Relaxed structures: NpCo2Si2

The amount of Al in NpCo2Si2 was varied, by putting it in place of one Co atom in cells of 25 and 10 atoms. In each cell the atoms and the lattice relaxed.

Al substituting for Co in NpCo2Si2 (I4/mmm), 10% Al, spin-polarized, not the ground state, relaxed in PBEsol:
{"group": "I-4", "cell": {"a": 8.534, "c": 9.812}, "sites": [["Al", "2d", 0, 0.5, 0.75], ["Co", "2c", 0, 0.5, 0.25], ["Co", "8g", 0.0973, 0.2035, 0.7478], ["Co", "8g", 0.1019, 0.2, 0.2521], ["Np", "2a", 0, 0, 0], ["Np", "8g", 0.0965, 0.7002, 0.4975], ["Si", "4e", 0, 0, 0.3726], ["Si", "8g", 0.0996, 0.7037, 0.1299], ["Si", "8g", 0.1045, 0.7111, 0.8838]]}

Al substituting for Co in NpCo2Si2 (I4/mmm), 25% Al, spin-polarized, not the ground state, relaxed in PBEsol:
10
Lattice="-3.8198 3.8198 0 3.8233 3.8233 0 1.9116 1.9116 -5.0011" pbc="T T T"
Si 0.11 3.81 -3.812
Si 3.715 3.835 -3.812
Co 0.001 1.911 -2.501
Al -1.909 3.821 -2.501
Co 1.913 3.822 -2.501
Co 0.003 5.732 -2.501
Si 1.9 2.02 -1.189
Si 1.925 5.625 -1.189
Np -3.787 3.787 0
Np -0.031 3.854 0
